Relaxed structures: InAl6Sb3As4

Hydrostatic pressure was applied to InAl6Sb3As4. The atoms and the lattice relaxed at each pressure.

InAl6Sb3As4 (C2/m), relaxed in OFR2 (VASP):
{"group": "C2/m", "cell": {"a": 12.87, "b": 3.816, "c": 11.917, "beta": 92.97}, "sites": [["Al", "4i", 0.0503, 0.5, 0.7576], ["Al", "4i", 0.1474, 0, 0.0837], ["Al", "4i", 0.2163, 0.5, 0.3685], ["As", "4i", 0.084, 0, 0.2831], ["As", "4i", 0.1522, 0.5, 0.5754], ["In", "2c", 0, 0, 0.5], ["Sb", "2b", 0, 0.5, 0], ["Sb", "4i", 0.1982, 0, 0.856]]}

InAl6Sb3As4 (C2/m), relaxed in r2SCAN+SOC (our DFT code):
{"group": "C2/m", "cell": {"a": 12.923, "b": 3.837, "c": 11.956, "beta": 93.23}, "sites": [["Al", "4i", 0.051, 0.5, 0.7574], ["Al", "4i", 0.1467, 0, 0.084], ["Al", "4i", 0.2165, 0.5, 0.3692], ["As", "4i", 0.0826, 0, 0.2826], ["As", "4i", 0.1528, 0.5, 0.5757], ["In", "2c", 0, 0, 0.5], ["Sb", "2b", 0, 0.5, 0], ["Sb", "4i", 0.1995, 0, 0.8563]]}

InAl6Sb3As4 (C2/m), relaxed in HSEsol (our DFT code):
{"group": "C2/m", "cell": {"a": 12.806, "b": 3.778, "c": 11.895, "beta": 92.61}, "sites": [["Al", "4i", 0.0484, 0.5, 0.7555], ["Al", "4i", 0.1492, 0, 0.0852], ["Al", "4i", 0.2169, 0.5, 0.369], ["As", "4i", 0.0857, 0, 0.2833], ["As", "4i", 0.152, 0.5, 0.5758], ["In", "2c", 0, 0, 0.5], ["Sb", "2b", 0, 0.5, 0], ["Sb", "4i", 0.1948, 0, 0.858]]}

InAl6Sb3As4 (C2/m), relaxed in LDA (CP2K):
{"group": "C2/m", "cell": {"a": 12.782, "b": 3.786, "c": 11.842, "beta": 92.86}, "sites": [["Al", "4i", 0.0498, 0.5, 0.7572], ["Al", "4i", 0.1483, 0, 0.0832], ["Al", "4i", 0.2151, 0.5, 0.3691], ["As", "4i", 0.0847, 0, 0.2824], ["As", "4i", 0.1534, 0.5, 0.5765], ["In", "2c", 0, 0, 0.5], ["Sb", "2b", 0, 0.5, 0], ["Sb", "4i", 0.1977, 0, 0.8559]]}

InAl6Sb3As4 (C2/m), at 2 GPa, relaxed in r2SCAN (our DFT code):
{"group": "C2/m", "cell": {"a": 12.816, "b": 3.795, "c": 11.87, "beta": 92.96}, "sites": [["Al", "4i", 0.0502, 0.5, 0.7572], ["Al", "4i", 0.1476, 0, 0.084], ["Al", "4i", 0.2163, 0.5, 0.3687], ["As", "4i", 0.0839, 0, 0.2829], ["As", "4i", 0.1524, 0.5, 0.5755], ["In", "2c", 0, 0, 0.5], ["Sb", "2b", 0, 0.5, 0], ["Sb", "4i", 0.1979, 0, 0.8563]]}

InAl6Sb3As4 (C2/m), at 2 GPa, relaxed in PBEsol (our DFT code):
{"group": "C2/m", "cell": {"a": 12.76, "b": 3.765, "c": 11.83, "beta": 92.4}, "sites": [["Al", "4i", 0.048, 0.5, 0.7571], ["Al", "4i", 0.1498, 0, 0.0835], ["Al", "4i", 0.2157, 0.5, 0.3688], ["As", "4i", 0.0864, 0, 0.2832], ["As", "4i", 0.1524, 0.5, 0.5762], ["In", "2c", 0, 0, 0.5], ["Sb", "2b", 0, 0.5, 0], ["Sb", "4i", 0.1954, 0, 0.8553]]}

InAl6Sb3As4 (C2/m), at 2 GPa, relaxed in HSE06 (our DFT code):
{"group": "C2/m", "cell": {"a": 12.799, "b": 3.772, "c": 11.875, "beta": 92.59}, "sites": [["Al", "4i", 0.0485, 0.5, 0.7558], ["Al", "4i", 0.1493, 0, 0.0846], ["Al", "4i", 0.2163, 0.5, 0.3688], ["As", "4i", 0.0856, 0, 0.2828], ["As", "4i", 0.1526, 0.5, 0.5762], ["In", "2c", 0, 0, 0.5], ["Sb", "2b", 0, 0.5, 0], ["Sb", "4i", 0.195, 0, 0.8575]]}

InAl6Sb3As4 (C2/m), at 2 GPa, relaxed in HSEsol (our DFT code):
{"group": "C2/m", "cell": {"a": 12.71, "b": 3.747, "c": 11.799, "beta": 92.6}, "sites": [["Al", "4i", 0.0485, 0.5, 0.756], ["Al", "4i", 0.1493, 0, 0.0846], ["Al", "4i", 0.2165, 0.5, 0.3685], ["As", "4i", 0.086, 0, 0.2834], ["As", "4i", 0.1517, 0.5, 0.5755], ["In", "2c", 0, 0, 0.5], ["Sb", "2b", 0, 0.5, 0], ["Sb", "4i", 0.1948, 0, 0.8572]]}

InAl6Sb3As4 (C2/m), at 2 GPa, relaxed in LDA (CP2K):
{"group": "C2/m", "cell": {"a": 12.683, "b": 3.754, "c": 11.739, "beta": 92.85}, "sites": [["Al", "4i", 0.0497, 0.5, 0.7577], ["Al", "4i", 0.1486, 0, 0.0828], ["Al", "4i", 0.2148, 0.5, 0.3687], ["As", "4i", 0.0851, 0, 0.2825], ["As", "4i", 0.1531, 0.5, 0.5763], ["In", "2c", 0, 0, 0.5], ["Sb", "2b", 0, 0.5, 0], ["Sb", "4i", 0.1976, 0, 0.8553]]}

InAl6Sb3As4 (C2/m), at 4 GPa, relaxed in r2SCAN (our DFT code):
{"group": "C2/m", "cell": {"a": 12.725, "b": 3.764, "c": 11.778, "beta": 92.97}, "sites": [["Al", "4i", 0.0502, 0.5, 0.7577], ["Al", "4i", 0.1478, 0, 0.0835], ["Al", "4i", 0.2159, 0.5, 0.3685], ["As", "4i", 0.0843, 0, 0.283], ["As", "4i", 0.1522, 0.5, 0.5755], ["In", "2c", 0, 0, 0.5], ["Sb", "2b", 0, 0.5, 0], ["Sb", "4i", 0.1978, 0, 0.8557]]}

InAl6Sb3As4 (C2/m), at 4 GPa, relaxed in PBEsol (our DFT code):
{"group": "C2/m", "cell": {"a": 12.668, "b": 3.734, "c": 11.741, "beta": 92.34}, "sites": [["Al", "4i", 0.0477, 0.5, 0.7575], ["Al", "4i", 0.1501, 0, 0.083], ["Al", "4i", 0.2154, 0.5, 0.3686], ["As", "4i", 0.0868, 0, 0.2832], ["As", "4i", 0.1521, 0.5, 0.5761], ["In", "2c", 0, 0, 0.5], ["Sb", "2b", 0, 0.5, 0], ["Sb", "4i", 0.1952, 0, 0.8546]]}

InAl6Sb3As4 (C2/m), at 4 GPa, relaxed in HSE06 (our DFT code):
{"group": "C2/m", "cell": {"a": 12.704, "b": 3.743, "c": 11.784, "beta": 92.62}, "sites": [["Al", "4i", 0.0485, 0.5, 0.7563], ["Al", "4i", 0.1494, 0, 0.0843], ["Al", "4i", 0.216, 0.5, 0.3685], ["As", "4i", 0.086, 0, 0.283], ["As", "4i", 0.1522, 0.5, 0.576], ["In", "2c", 0, 0, 0.5], ["Sb", "2b", 0, 0.5, 0], ["Sb", "4i", 0.195, 0, 0.8569]]}

InAl6Sb3As4 (C2/m), at 4 GPa, relaxed in HSEsol (our DFT code):
{"group": "C2/m", "cell": {"a": 12.62, "b": 3.718, "c": 11.715, "beta": 92.59}, "sites": [["Al", "4i", 0.0485, 0.5, 0.7565], ["Al", "4i", 0.1494, 0, 0.0842], ["Al", "4i", 0.2162, 0.5, 0.3682], ["As", "4i", 0.0862, 0, 0.2835], ["As", "4i", 0.1515, 0.5, 0.5754], ["In", "2c", 0, 0, 0.5], ["Sb", "2b", 0, 0.5, 0], ["Sb", "4i", 0.1949, 0, 0.8566]]}

InAl6Sb3As4 (C2/m), at 4 GPa, relaxed in LDA (CP2K):
{"group": "C2/m", "cell": {"a": 12.594, "b": 3.725, "c": 11.649, "beta": 92.86}, "sites": [["Al", "4i", 0.0496, 0.5, 0.7582], ["Al", "4i", 0.1487, 0, 0.0823], ["Al", "4i", 0.2145, 0.5, 0.3685], ["As", "4i", 0.0853, 0, 0.2826], ["As", "4i", 0.1528, 0.5, 0.5762], ["In", "2c", 0, 0, 0.5], ["Sb", "2b", 0, 0.5, 0], ["Sb", "4i", 0.1976, 0, 0.8547]]}

InAl6Sb3As4 (C2/m), at 8 GPa, relaxed in r2SCAN (our DFT code):
{"group": "C2/m", "cell": {"a": 12.572, "b": 3.711, "c": 11.616, "beta": 93.02}, "sites": [["Al", "4i", 0.0502, 0.5, 0.7585], ["Al", "4i", 0.1481, 0, 0.0829], ["Al", "4i", 0.2151, 0.5, 0.3681], ["As", "4i", 0.0848, 0, 0.2831], ["As", "4i", 0.1519, 0.5, 0.5755], ["In", "2c", 0, 0, 0.5], ["Sb", "2b", 0, 0.5, 0], ["Sb", "4i", 0.1978, 0, 0.855]]}

InAl6Sb3As4 (C2/m), at 8 GPa, relaxed in PBEsol (our DFT code):
{"group": "C2/m", "cell": {"a": 12.516, "b": 3.68, "c": 11.587, "beta": 92.26}, "sites": [["Al", "4i", 0.0475, 0.5, 0.7581], ["Al", "4i", 0.1504, 0, 0.0823], ["Al", "4i", 0.2149, 0.5, 0.3684], ["As", "4i", 0.0873, 0, 0.2834], ["As", "4i", 0.1517, 0.5, 0.5761], ["In", "2c", 0, 0, 0.5], ["Sb", "2b", 0, 0.5, 0], ["Sb", "4i", 0.1952, 0, 0.8538]]}

InAl6Sb3As4 (C2/m), at 8 GPa, relaxed in OFR2 (VASP):
{"group": "C2/m", "cell": {"a": 12.533, "b": 3.699, "c": 11.568, "beta": 92.9}, "sites": [["Al", "4i", 0.0497, 0.5, 0.7594], ["Al", "4i", 0.1485, 0, 0.0818], ["Al", "4i", 0.2147, 0.5, 0.3682], ["As", "4i", 0.0854, 0, 0.2832], ["As", "4i", 0.1515, 0.5, 0.5756], ["In", "2c", 0, 0, 0.5], ["Sb", "2b", 0, 0.5, 0], ["Sb", "4i", 0.1978, 0, 0.854]]}

InAl6Sb3As4 (C2/m), at 8 GPa, relaxed in r2SCAN+SOC (our DFT code):
{"group": "C2/m", "cell": {"a": 12.574, "b": 3.718, "c": 11.594, "beta": 93.28}, "sites": [["Al", "4i", 0.0508, 0.5, 0.7591], ["Al", "4i", 0.1477, 0, 0.0825], ["Al", "4i", 0.2146, 0.5, 0.368], ["As", "4i", 0.0842, 0, 0.283], ["As", "4i", 0.1521, 0.5, 0.5755], ["In", "2c", 0, 0, 0.5], ["Sb", "2b", 0, 0.5, 0], ["Sb", "4i", 0.1988, 0, 0.8546]]}

InAl6Sb3As4 (C2/m), at 8 GPa, relaxed in HSE06 (our DFT code):
{"group": "C2/m", "cell": {"a": 12.543, "b": 3.69, "c": 11.636, "beta": 92.52}, "sites": [["Al", "4i", 0.0484, 0.5, 0.757], ["Al", "4i", 0.1497, 0, 0.0835], ["Al", "4i", 0.2155, 0.5, 0.368], ["As", "4i", 0.0865, 0, 0.2832], ["As", "4i", 0.1519, 0.5, 0.5757], ["In", "2c", 0, 0, 0.5], ["Sb", "2b", 0, 0.5, 0], ["Sb", "4i", 0.195, 0, 0.8559]]}

InAl6Sb3As4 (C2/m), at 8 GPa, relaxed in HSEsol (our DFT code):
{"group": "C2/m", "cell": {"a": 12.469, "b": 3.668, "c": 11.571, "beta": 92.51}, "sites": [["Al", "4i", 0.0484, 0.5, 0.7571], ["Al", "4i", 0.1497, 0, 0.0835], ["Al", "4i", 0.2157, 0.5, 0.3679], ["As", "4i", 0.0867, 0, 0.2836], ["As", "4i", 0.1512, 0.5, 0.5753], ["In", "2c", 0, 0, 0.5], ["Sb", "2b", 0, 0.5, 0], ["Sb", "4i", 0.1948, 0, 0.8557]]}

InAl6Sb3As4 (C2/m), at 8 GPa, relaxed in LDA (CP2K):
{"group": "C2/m", "cell": {"a": 12.446, "b": 3.672, "c": 11.494, "beta": 92.76}, "sites": [["Al", "4i", 0.0491, 0.5, 0.7588], ["Al", "4i", 0.1493, 0, 0.0814], ["Al", "4i", 0.2139, 0.5, 0.3684], ["As", "4i", 0.0859, 0, 0.2825], ["As", "4i", 0.1526, 0.5, 0.5763], ["In", "2c", 0, 0, 0.5], ["Sb", "2b", 0, 0.5, 0], ["Sb", "4i", 0.1974, 0, 0.8535]]}
